Relaxed structures: AuCu5Sn6

The amount of Sb in AuCu5Sn6 was varied, by putting it in place of one Sn atom (site 2 of 3) in cells of 36 and 12 atoms. In each cell the atoms and the lattice relaxed.

AuCu5Sn6 (P-3m1), relaxed in PBEsol+D3(BJ) (GPAW):
{"group": "P-3m1", "cell": {"a": 4.087, "c": 15.105}, "sites": [["Au", "1a", 0, 0, 0], ["Cu", "1b", 0, 0, 0.5], ["Cu", "2c", 0, 0, 0.1754], ["Cu", "2c", 0, 0, 0.3375], ["Sn", "2d", "1/3", "2/3", 0.0967], ["Sn", "2d", "1/3", "2/3", 0.4182], ["Sn", "2d", "1/3", "2/3", 0.7432]]}

AuCu5Sn6 (P-3m1), relaxed in SCAN (VASP):
{"group": "P-3m1", "cell": {"a": 4.146, "c": 15.218}, "sites": [["Au", "1a", 0, 0, 0], ["Cu", "1b", 0, 0, 0.5], ["Cu", "2c", 0, 0, 0.1742], ["Cu", "2c", 0, 0, 0.3367], ["Sn", "2d", "1/3", "2/3", 0.094], ["Sn", "2d", "1/3", "2/3", 0.4177], ["Sn", "2d", "1/3", "2/3", 0.7442]]}

AuCu5Sn6 (P-3m1), relaxed in optB88-vdW (CP2K):
{"group": "P-3m1", "cell": {"a": 4.297, "c": 15.807}, "sites": [["Au", "1a", 0, 0, 0], ["Cu", "1b", 0, 0, 0.5], ["Cu", "2c", 0, 0, 0.1746], ["Cu", "2c", 0, 0, 0.3368], ["Sn", "2d", "1/3", "2/3", 0.0934], ["Sn", "2d", "1/3", "2/3", 0.4182], ["Sn", "2d", "1/3", "2/3", 0.7443]]}

Sb substituting for Sn (site 2 of 3) in AuCu5Sn6 (P-3m1), 5.56% Sb, relaxed in r2SCAN (VASP):
{"group": "P31m", "cell": {"a": 7.241, "c": 15.351}, "sites": [["Au", "3c", 0, 0.3351, 0.9995], ["Cu", "3c", 0, 0.332, 0.175], ["Cu", "3c", 0, 0.3326, 0.3376], ["Cu", "3c", 0, 0.333, 0.6625], ["Cu", "3c", 0, 0.3332, 0.8245], ["Cu", "3c", 0, 0.3336, 0.5], ["Sb", "1a", 0, 0, 0.0972], ["Sn", "1a", 0, 0, 0.4189], ["Sn", "1a", 0, 0, 0.7441], ["Sn", "2b", "1/3", "2/3", 0.0963], ["Sn", "2b", "1/3", "2/3", 0.4189], ["Sn", "2b", "1/3", "2/3", 0.7438], ["Sn", "3c", 0, 0.6654, 0.2569], ["Sn", "3c", 0, 0.6661, 0.9033], ["Sn", "3c", 0, 0.667, 0.5813]]}

Sb substituting for Sn (site 2 of 3) in AuCu5Sn6 (P-3m1), 5.56% Sb, relaxed in PBEsol (VASP):
{"group": "P31m", "cell": {"a": 7.203, "c": 15.238}, "sites": [["Au", "3c", 0, 0.3349, 0.9996], ["Cu", "3c", 0, 0.332, 0.1748], ["Cu", "3c", 0, 0.3327, 0.3375], ["Cu", "3c", 0, 0.3331, 0.8249], ["Cu", "3c", 0, 0.3332, 0.6626], ["Cu", "3c", 0, 0.3335, 0.5], ["Sb", "1a", 0, 0, 0.0962], ["Sn", "1a", 0, 0, 0.4188], ["Sn", "1a", 0, 0, 0.7438], ["Sn", "2b", "1/3", "2/3", 0.0959], ["Sn", "2b", "1/3", "2/3", 0.4189], ["Sn", "2b", "1/3", "2/3", 0.7436], ["Sn", "3c", 0, 0.6656, 0.257], ["Sn", "3c", 0, 0.6662, 0.9038], ["Sn", "3c", 0, 0.6669, 0.5812]]}

Sb substituting for Sn (site 2 of 3) in AuCu5Sn6 (P-3m1), 5.56% Sb, relaxed in optB88-vdW (CP2K):
{"group": "P31m", "cell": {"a": 7.46, "c": 15.76}, "sites": [["Au", "3c", 0, 0.3359, 0.9995], ["Cu", "3c", 0, 0.3318, 0.1743], ["Cu", "3c", 0, 0.3326, 0.3372], ["Cu", "3c", 0, 0.3331, 0.6628], ["Cu", "3c", 0, 0.3332, 0.8253], ["Cu", "3c", 0, 0.3332, 0.5], ["Sb", "1a", 0, 0, 0.0944], ["Sn", "1a", 0, 0, 0.4181], ["Sn", "1a", 0, 0, 0.744], ["Sn", "2b", "1/3", "2/3", 0.0938], ["Sn", "2b", "1/3", "2/3", 0.4188], ["Sn", "2b", "1/3", "2/3", 0.744], ["Sn", "3c", 0, 0.6655, 0.2564], ["Sn", "3c", 0, 0.6665, 0.9062], ["Sn", "3c", 0, 0.667, 0.5816]]}

Sb substituting for Sn (site 2 of 3) in AuCu5Sn6 (P-3m1), 16.7% Sb, relaxed in r2SCAN (VASP):
12
Lattice="4.1961 0 0 -2.0981 3.6339 0 0 0 15.3093" pbc="T T T"
Au 0 0 0.026
Sn 0 2.423 1.503
Cu 0 0 2.69
Sn 2.098 1.211 3.923
Cu 0 0 5.165
Sn 0 2.423 6.404
Cu 0 0 7.654
Sn 2.098 1.211 8.902
Cu 0 0 10.137
Sn 0 2.423 11.344
Cu 0 0 12.638
Sb 2.098 1.211 13.814

Sb substituting for Sn (site 2 of 3) in AuCu5Sn6 (P-3m1), 16.7% Sb, relaxed in PBEsol (VASP):
12
Lattice="4.1737 0 0 -2.0868 3.6145 0 0 0 15.1897" pbc="T T T"
Au 0 0 0.02
Sn 0 2.41 1.478
Cu 0 0 2.663
Sn 2.087 1.205 3.896
Cu 0 0 5.124
Sn 0 2.41 6.355
Cu 0 0 7.595
Sn 2.087 1.205 8.831
Cu 0 0 10.061
Sn 0 2.41 11.262
Cu 0 0 12.54
Sb 2.087 1.205 13.718

Sb substituting for Sn (site 2 of 3) in AuCu5Sn6 (P-3m1), 16.7% Sb, relaxed in PBEsol+D3(BJ) (GPAW):
12
Lattice="4.1084 0 0 -2.0542 3.558 0 0 0 15.0323" pbc="T T T"
Au 0 0 0.02
Sn 0 2.372 1.478
Cu 0 0 2.643
Sn 2.054 1.186 3.862
Cu 0 0 5.076
Sn 0 2.372 6.292
Cu 0 0 7.517
Sn 2.054 1.186 8.737
Cu 0 0 9.953
Sn 0 2.372 11.137
Cu 0 0 12.401
Sb 2.054 1.186 13.561

Sb substituting for Sn (site 2 of 3) in AuCu5Sn6 (P-3m1), 16.7% Sb, relaxed in SCAN (VASP):
12
Lattice="4.1729 0 0 -2.0864 3.6138 0 0 0 15.1572" pbc="T T T"
Au 0 0 0.022
Sn 0 2.409 1.454
Cu 0 0 2.643
Sn 2.086 1.205 3.881
Cu 0 0 5.105
Sn 0 2.409 6.335
Cu 0 0 7.58
Sn 2.086 1.205 8.823
Cu 0 0 10.045
Sn 0 2.409 11.238
Cu 0 0 12.517
Sb 2.086 1.205 13.721

Sb substituting for Sn (site 2 of 3) in AuCu5Sn6 (P-3m1), 16.7% Sb, relaxed in optB88-vdW (CP2K):
12
Lattice="4.3221 0 0 -2.161 3.743 0 0 0 15.6993" pbc="T T T"
Au 0 0 0.026
Sn 0 2.495 1.487
Cu 0 0 2.746
Sn 2.161 1.248 4.025
Cu 0 0 5.29
Sn 0 2.495 6.564
Cu 0 0 7.849
Sn 2.161 1.248 9.125
Cu 0 0 10.406
Sn 0 2.495 11.661
Cu 0 0 12.969
Sb 2.161 1.248 14.199
